Monoclinic HfTiNb4 from first principles

HfTiNb4 was built from TiNb2 (C2/m) by making a 2 + 2 superlattice of Ti and Hf (001) planes ({110} on the underlying cubic axes).

How was it computed?
The geometry is from r2SCAN (500 eV cutoff) under symmetry constraints. Values from the hybrid HSE06, PBEsol and the machine-learned potential PET-OMat-S follow a separate relaxation.

Computing times, on virtual CPUs of a shared AMD EPYC server
Method | k-points | One run
r2SCAN | 10×10×4 | 2.2 min on 2 CPUs
PBEsol | 10×10×4 | 95 s on 2 CPUs
r2SCAN+SOC | 10×10×4 | 2.2 min on 8 CPUs
HSE06 | 10×10×4 | 84 s on 16 CPUs
HISS | 10×10×4 | 81 s on 16 CPUs
PET-OMat-S | n/a | under 1 s on 1 CPU
One run is the wall time to compute the 12-atom cell from scratch, at fixed geometry with those k-points, plus any analysis of its bands, orbitals and charges, which differs between methods.

HSE06 tends to make a metal's bands too wide and its moments too large, so a GGA is often nearer to measurement. The density of states is a broadened average over interpolated bands, and can be 20% or more from the value at the Fermi level itself. A review of the runs doubts the volume per atom and formation energy from HSE06, HISS and PET-OMat-S, as this method may have relaxed the cell to another structure than the given one.

Where are the atoms?
The crystal is monoclinic, C2/m (No. 12), with a = 13.531 Å, b = 3.363 Å, c = 9.756 Å, β = 90.2°. Its sites are Hf 4i (0.0809, 0, 0.371); Ti 4i (0.0857, 0, 0.877); Nb 4i (0.2441, 0, 0.120), 4i (0.2438, 0, 0.630), 4i (0.4054, 0, 0.368), 4i (0.5833, 0, 0.115).

What does the calculation predict?
Property | Method and value
Formation energy (eV/atom) | r2SCAN gives 0.062, HSE06 gives 0.080, PBEsol gives 0.051, PET-OMat-S gives 0.053
Volume per atom (Å³) | r2SCAN gives 18.50, HSE06 gives 18.54, PBEsol gives 17.92, PET-OMat-S gives 18.77
Bulk modulus (GPa) | PET-OMat-S gives 133
Density of states within 0.4 eV of E_F (states/eV per atom) | r2SCAN gives 1.39, HSE06 gives 0.93, PBEsol gives 1.46

It has no band gap in r2SCAN. It has none in HSE06 or HISS either.

What is known of its stability?
At 0 K, PET-OMat-S finds no imaginary vibration in a supercell of 48 atoms. In r2SCAN it is unstable against its elements.